Trigonal CoNiV2As4 from first principles

CoNiV2As4 was modelled from CoNiV2P4 (P-3m1) by replacing P by As.

VASP relaxed the cell in r2SCAN, with PBE PAW potentials (V_sv, Co, Ni, As), a 500 eV cutoff, Gaussian smearing of 0.1 eV. That geometry also served for RPA@r2SCAN (VASP). A copy was also relaxed with the machine-learned potential SevenNet-l3i5.

Computing times, on virtual CPUs of a shared Intel Xeon server
Method | k-points | One run
r2SCAN (VASP) | 14×14×4 | not given
RPA@r2SCAN (VASP) | n/a | not given
SevenNet-l3i5 | n/a | under 1 s on 1 CPU
PBEsol+DMFT (w2dynamics) | 12×12×4 | 15 min on 8 CPUs
One run is the wall time to compute the 8-atom cell from scratch, at fixed geometry with those k-points, plus any analysis of its bands, orbitals and charges, which differs between methods. The RPA's time for a cell covers about twenty starts of its program, on the primitive cell and several k-meshes, which count as one run. DMFT's k-points and times are for primitive cells, which can have fewer atoms, and one run covers its bands and all the iterations of its loop.

The properties listed below are for a state with no moment on Co or Ni. The RPA's numerical error is about 5 meV per atom in a crystal with a clear gap and 15 in one without, or at times three times that, so it doesn't resolve smaller differences. Its formation energies count from magnetic elements whose own energies can be 0.1 to 0.2 eV per atom off. The density of states is a broadened average over interpolated bands, and can be 20% or more from the value at the Fermi level itself.

Property | Method and value
Formation energy (eV/atom) | r2SCAN gives −0.383, RPA@r2SCAN gives −0.354, SevenNet-l3i5 gives −0.355
Volume per atom (Å³) | r2SCAN gives 14.54, SevenNet-l3i5 gives 15.04
Bulk modulus (GPa) | SevenNet-l3i5 gives 156
Density of states at E_F (states/eV per atom) | r2SCAN gives 0.61

It has no band gap in r2SCAN, and the states at the Fermi level are mainly V d and Co d. Dynamical mean-field theory (PBEsol+DMFT in w2dynamics; U = 7.3 eV and J = 0.88 eV on Co d; U = 8.5 eV and J = 0.93 eV on Ni d; U = 4.9 eV and J = 0.64 eV on V d; a static U of 2 eV on As p) describes the paramagnet at 600 K. Such results depend on U and J, and some true Mott insulators stay metals. The paramagnet is a Fermi liquid. It has a mass enhancement of 1.3 and no large unscreened d moment.

At 0 K, SevenNet-l3i5 finds it unstable, with imaginary vibration in a supercell of 32 atoms (down to 90i cm⁻¹).

The crystal is trigonal (P-3m1). Its primitive cell in extended XYZ format, in Å:
8
Lattice="3.4367 0 0 -1.7184 2.9763 0 0 0 11.3686" pbc="T T T"
As 0 1.984 1.268
As 1.718 0.992 10.1
As 0 1.984 4.341
As 1.718 0.992 7.027
V 0 0 2.838
V 0 0 8.53
Co 0 0 0
Ni 0 0 5.684